CuRhP (P-62m)

This crystal was modelled from CuCoP (P-62m; itself made from Ni2P by substitution) by replacing Co by Rh.

The geometry is from PBE (VASP, 500 eV cutoff) under symmetry constraints. Single-point runs followed with r2SCAN+rVV10 (VASP). Values from the machine-learned potential SevenNet-l3i5 follow a separate relaxation.

Computing times, on virtual CPUs of a shared server
Method | k-points | One run
PBE (VASP) | 6×6×11 | 3.7 min on 1 CPU
r2SCAN+rVV10 (VASP) | 6×6×11 | 9.8 min on 2 CPUs
SevenNet-l3i5 | n/a | under 1 s on 1 CPU
One run is the wall time to compute the 9-atom cell from scratch, at fixed geometry with those k-points, plus any analysis of its bands, orbitals and charges, which differs between methods.

A machine-learned potential finds that this structure, once disturbed, distorts and gains at least 57 meV per atom. The density of states is a broadened average over interpolated bands, and can be 20% or more from the value at the Fermi level itself. The formation energy's elemental references include orthorhombic P.

The crystal is hexagonal (P-62m). Its primitive cell in JSON:
{"lattice_angstrom": [[6.1731, 0.0, 0.0], [-3.0865, 5.346, 0.0], [0.0, 0.0, 3.5294]], "species": ["P", "P", "P", "Rh", "Rh", "Rh", "Cu", "Cu", "Cu"], "fractional": [[0.3333, 0.6667, 0.0], [0.0, 0.0, 0.5], [0.6667, 0.3333, 0.0], [0.6141, 0.0, 0.5], [0.0, 0.6141, 0.5], [0.3859, 0.3859, 0.5], [0.7371, 0.7371, 0.0], [0.0, 0.2629, 0.0], [0.2629, 0.0, 0.0]]}

Property | Method and value
Formation energy (eV/atom) | PBE gives −0.227, SevenNet-l3i5 gives −0.288
Volume per atom (Å³) | PBE gives 12.94, SevenNet-l3i5 gives 12.67
Density of states at E_F (states/eV per atom) | PBE gives 0.68, r2SCAN+rVV10 gives 0.60

It has no band gap in PBE.

At 0 K, SevenNet-l3i5 finds it unstable, with imaginary vibration at the zone centre (down to 110i cm⁻¹).